Relaxed structures: MnTe

In MnTe, every Te atom was replaced by S or Se. Each began in the structure of MnTe, and the atoms and the lattice relaxed within its symmetry.

MnS (P63/mmc), spin-polarized, not the ground state, relaxed in LDA:
{"group": "P6_3/mmc", "cell": {"a": 3.143, "c": 5.597}, "sites": [["Mn", "2a", 0, 0, 0], ["S", "2c", "1/3", "2/3", 0.25]]}

MnSe (P63/mmc), spin-polarized, not the ground state, relaxed in LDA:
{"group": "P6_3/mmc", "cell": {"a": 3.591, "c": 5.517}, "sites": [["Mn", "2a", 0, 0, 0], ["Se", "2c", "1/3", "2/3", 0.25]]}
